Relaxed structures: GaSe

In a sheet of GaSe, every Se atom was replaced by S or Te. Each began in the structure of GaSe, and the atoms and the in-plane lattice relaxed within its symmetry.

A sheet of GaSe, relaxed in PBEsol (VASP):
4
Lattice="3.741 0 0 -1.8705 3.2398 0 0 0 17.821" pbc="T T F"
Se 1.87 1.08 6.519
Ga 0 0 7.695
Ga 0 0 10.126
Se 1.87 1.08 11.302

A sheet of GaS, relaxed in LDA (CP2K):
4
Lattice="3.5355 0 0 -1.7677 3.0618 0 0 0 17.597" pbc="T T F"
S 1.768 1.021 6.508
Ga 0 0 7.593
Ga 0 0 10.004
S 1.768 1.021 11.089

A sheet of GaTe, held on the lattice of GaSe, relaxed in PBEsol (VASP):
4
Lattice="3.7411 0 0 -1.8705 3.2399 0 0 0 17.821" pbc="T T F"
Te 1.871 1.08 6.287
Ga 0 0 7.706
Ga 0 0 10.114
Te 1.871 1.08 11.534

A sheet of GaTe, held on the lattice of GaSe, relaxed in LDA (CP2K):
4
Lattice="3.7161 0 0 -1.8581 3.2182 0 0 0 17.821" pbc="T T F"
Te 1.858 1.073 6.309
Ga 0 0 7.718
Ga 0 0 10.103
Te 1.858 1.073 11.511
